Crystal record: Hf4Co2Cu (R-3m)

This crystal was modelled from Sc4Co2Cu (R-3m) by replacing Sc by Hf.

VASP relaxed the cell in r2SCAN, with PBE PAW potentials (Co, Cu, Hf_pv), a 500 eV cutoff, Gaussian smearing of 0.1 eV. That geometry also served for the hybrid HSE06 (VASP). A copy was also relaxed with PBEsol (VASP) and the machine-learned potential MACE-MPA-0.

Computing times, on virtual CPUs of a shared Intel Xeon server
Method | k-points | One run
r2SCAN (VASP) | 10×10×10 | not given
r2SCAN (GPAW) | 10×10×10 | 19 min on 8 CPUs
PBEsol (VASP) | 10×10×10 | not given
r2SCAN+rVV10 (VASP) | 10×10×10 | not given
HSE06 (VASP) | 8×8×8 | not given
MACE-MPA-0 | n/a | under 1 s on 1 CPU
PBEsol+DMFT (w2dynamics) | 8×8×8 | not given
One run is the wall time to compute the 7-atom cell from scratch, at fixed geometry with those k-points, plus any analysis of its bands, orbitals and charges, which differs between methods. HSE06 (VASP) takes its exact exchange from every second k-point along each axis. DMFT's k-points and times are for primitive cells, which can have fewer atoms, and one run covers its bands and all the iterations of its loop.

The properties listed below are for a state with no moment on Co. HSE06 tends to make a metal's bands too wide and its moments too large, so a GGA is often nearer to measurement. The density of states is a broadened average over interpolated bands, and can be 20% or more from the value at the Fermi level itself.

data_Hf4Co2Cu
_symmetry_space_group_name_H-M 'R-3m'
_symmetry_Int_Tables_number 166
_cell_length_a 4.431
_cell_length_b 4.431
_cell_length_c 21.284
_cell_angle_alpha 90
_cell_angle_beta 90
_cell_angle_gamma 120
loop_
_atom_site_label
_atom_site_fract_x
_atom_site_fract_y
_atom_site_fract_z
Hf1 0 0 0.1293
Hf2 0 0 0.3802
Co1 0 0 0.2513
Cu1 0 0 0

Property | Method and value
Formation energy (eV/atom) | r2SCAN gives −0.121, PBEsol gives −0.186, MACE-MPA-0 gives −0.204
Volume per atom (Å³) | r2SCAN gives 17.24, PBEsol gives 16.88, MACE-MPA-0 gives 17.69
Bulk modulus (GPa) | MACE-MPA-0 gives 122
Density of states at E_F (states/eV per atom) | r2SCAN gives 0.89, HSE06 gives 0.54, PBEsol gives 1.03

It has no band gap in r2SCAN, and the states at the Fermi level are mainly Hf d and Co d. It has none in HSE06 either. GAM in the program VASP disagrees on the formation energy, giving 0.111 eV/atom. Dynamical mean-field theory (PBEsol+DMFT in w2dynamics; U = 7.3 eV and J = 0.88 eV on Co d) describes the paramagnet at 600 K. Such results depend on U and J. The paramagnet is a Fermi liquid. It has a mass enhancement of 1.2 and no large unscreened d moment.

At 0 K, MACE-MPA-0 finds no imaginary vibration in a supercell of 28 atoms.